Cubic NaAg2AlH6 from first principles

This crystal was built from NaAg2AlF6 (Fm-3m) by replacing F by H.

Method
We optimised the atoms and lattice with plane-wave HSE06 in VASP, keeping the symmetry. We then ran RPA@r2SCAN (VASP) on the result. For comparison we relaxed it with r2SCAN (VASP).

Computing times, on virtual CPUs of a shared AMD EPYC server
Method | k-points | One run
HSE06 (VASP) | 3×3×3 | 3.6 min on 1 CPU
r2SCAN (VASP) | 5×5×5 | 72 s on 1 CPU
MS-B86bl (VASP) | 5×5×5 | 73 s on 1 CPU
r2SCANh (VASP) | 3×3×3 | 2 min on 1 CPU
RPA@r2SCAN (VASP) | n/a | 35 min on 16 CPUs
One run is the wall time to compute the 10-atom cell from scratch, at fixed geometry with those k-points, plus any analysis of its bands, orbitals and charges, which differs between methods. Semilocal runs correct the energies, forces and stresses of HSE06 (VASP) for a coarse k-mesh, and a single run's time leaves them out. The RPA's time for a cell covers about twenty starts of its program, on the primitive cell and several k-meshes, which count as one run.

A machine-learned potential finds that this structure, once disturbed, distorts and gains at least 282 meV per atom. The RPA's numerical error is about 5 meV per atom in a crystal with a clear gap and 15 in one without, or at times three times that, so it doesn't resolve smaller differences. The HSE06 k-mesh is coarse, which can put its gap about 0.05 eV off.

Structure
{"space_group": "Fm-3m (No. 225)", "abc_angstrom": [7.56, 7.56, 7.56], "angles": [90, 90, 90], "sites": [["H", "24e", 0, 0, 0.2711], ["Na", "4a", 0, 0, 0], ["Al", "4b", 0, 0, 0.5], ["Ag", "8c", 0.25, 0.25, 0.25]]}

Stability
At 0 K, the machine-learned potential PET-MAD-S 1.6 finds it unstable, with imaginary vibration at the zone centre (down to 895i cm⁻¹). In HSE06 it is unstable against its elements.

Properties
Property | HSE06 | r2SCAN | RPA@r2SCAN
Band gap (eV) | 1.58 | 0.93 | n/a
Formation energy (eV/atom) | 0.347 | 0.342 | 0.361
Volume per atom (Å³) | 10.80 | 10.50 | n/a
Harmonic-mean electron mass (m_e) | 0.486 | 0.515 | n/a

In HSE06 the gap is indirect; the valence edge is mainly H s and Ag d. PBEsol in the program GPAW disagrees on the band gap, giving 0.19 eV. Local-orbital PBEsol+D3(BJ) in the program SIESTA disagrees on the band gap, giving 0.29 eV.